Trigonal SrAg4AsBi from first principles

SrAg4AsBi was modelled from SrAg4SbBi (R3m; itself made from SrAg4Sb2 by substitution) by replacing Sb by As.

The geometry is from PBEsol (VASP, 450 eV cutoff) under symmetry constraints. Values from the machine-learned potential SevenNet-0 follow a separate relaxation.

Computing times, on virtual CPUs of a shared server
Method | k-points | One run
PBEsol (VASP) | 9×9×9 | 2.4 min on 2 CPUs
SCAN (VASP) | 9×9×9 | 2.3 min on 12 CPUs
SevenNet-0 | n/a | under 1 s on 1 CPU
One run is the wall time to compute the 7-atom cell from scratch, at fixed geometry with those k-points, plus any analysis of its bands, orbitals and charges, which differs between methods.

The density of states is a broadened average over interpolated bands, and can be 20% or more from the value at the Fermi level itself.

data_SrAg4AsBi
_symmetry_space_group_name_H-M 'R3m'
_symmetry_Int_Tables_number 160
_cell_length_a 4.634
_cell_length_b 4.634
_cell_length_c 24.748
_cell_angle_alpha 90
_cell_angle_beta 90
_cell_angle_gamma 120
loop_
_atom_site_label
_atom_site_fract_x
_atom_site_fract_y
_atom_site_fract_z
Sr1 0 0 0.9913
Ag1 0 0 0.8564
Ag2 0 0 0.1472
Ag3 0 0 0.5665
Ag4 0 0 0.444
As1 0 0 0.2547
Bi1 0 0 0.7401

Method | Formation energy (eV/atom) | Volume per atom (Å³) | Density of states at E_F (states/eV per atom)
PBEsol | −0.257 | 21.92 | 0.18
SevenNet-0 | −0.280 | 23.64 | n/a

It has no band gap in PBEsol, and the states at the Fermi level are mainly Ag d, Bi p and Ag p.

At 0 K, SevenNet-0 finds almost no stiffness against one strain.